Relaxed structures: Al2Pd3

One point defect at a time was put into Al2Pd3: Al vacancy; Pd vacancy (14-fold site); O interstitial. The perfect cell has 25 atoms. Its lattice was held, and the atoms relaxed.

A neutral Al vacancy in Al2Pd3 (I4/mmm), 25-atom cell, relaxed in r2SCAN (VASP):
{"group": "I4", "cell": {"a": 6.819, "c": 15.399}, "sites": [["Al", "2a", 0, 0, 0.6023], ["Al", "8c", 0.0991, 0.3038, 0.8967], ["Al", "8c", 0.1001, 0.3015, 0.1008], ["Pd", "2a", 0, 0, 0.1865], ["Pd", "2a", 0, 0, 0.8111], ["Pd", "2a", 0, 0, 0.9979], ["Pd", "8c", 0.0992, 0.291, 0.3133], ["Pd", "8c", 0.1001, 0.3019, 0.6898], ["Pd", "8c", 0.1006, 0.2994, 0.5005]]}

A neutral Al vacancy in Al2Pd3 (I4/mmm), 25-atom cell, relaxed in PBE (VASP):
{"group": "I4", "cell": {"a": 6.889, "c": 15.469}, "sites": [["Al", "2a", 0, 0, 0.6018], ["Al", "8c", 0.1001, 0.3013, 0.1014], ["Al", "8c", 0.1002, 0.3041, 0.8963], ["Pd", "2a", 0, 0, 0.1865], ["Pd", "2a", 0, 0, 0.8116], ["Pd", "2a", 0, 0, 0.9981], ["Pd", "8c", 0.0994, 0.2916, 0.3132], ["Pd", "8c", 0.0999, 0.3014, 0.6896], ["Pd", "8c", 0.1009, 0.3001, 0.5006]]}

A neutral Pd vacancy (14-fold site) in Al2Pd3 (I4/mmm), 25-atom cell, relaxed in r2SCAN (VASP):
{"group": "I4/m", "cell": {"a": 6.819, "c": 15.399}, "sites": [["Al", "4e", 0, 0, 0.3972], ["Al", "16i", 0.1002, 0.2913, 0.0995], ["Pd", "4e", 0, 0, 0.1887], ["Pd", "8h", 0.0898, 0.3007, 0.5], ["Pd", "16i", 0.0985, 0.3032, 0.3124]]}

A neutral Pd vacancy (14-fold site) in Al2Pd3 (I4/mmm), 25-atom cell, relaxed in PBE (VASP):
{"group": "I4/m", "cell": {"a": 6.889, "c": 15.469}, "sites": [["Al", "4e", 0, 0, 0.1034], ["Al", "16i", 0.1001, 0.2915, 0.4002], ["Pd", "4e", 0, 0, 0.3113], ["Pd", "8h", 0.0903, 0.3007, 0], ["Pd", "16i", 0.0989, 0.3034, 0.1875]]}

A neutral O interstitial in Al2Pd3 (I4/mmm), 25-atom cell, relaxed in r2SCAN (VASP):
{"group": "I4/m", "cell": {"a": 6.819, "c": 15.399}, "sites": [["Al", "4e", 0, 0, 0.3855], ["Al", "16i", 0.1031, 0.2967, 0.1036], ["O", "2b", 0, 0, 0.5], ["Pd", "2a", 0, 0, 0], ["Pd", "4e", 0, 0, 0.192], ["Pd", "8h", 0.1172, 0.3304, 0.5], ["Pd", "16i", 0.1006, 0.3039, 0.3114]]}

A neutral O interstitial in Al2Pd3 (I4/mmm), 25-atom cell, relaxed in PBE (VASP):
{"group": "I4/m", "cell": {"a": 6.889, "c": 15.469}, "sites": [["Al", "4e", 0, 0, 0.115], ["Al", "16i", 0.1039, 0.297, 0.3961], ["O", "2a", 0, 0, 0], ["Pd", "2b", 0, 0, 0.5], ["Pd", "4e", 0, 0, 0.3081], ["Pd", "8h", 0.1178, 0.3315, 0], ["Pd", "16i", 0.1008, 0.3043, 0.1886]]}
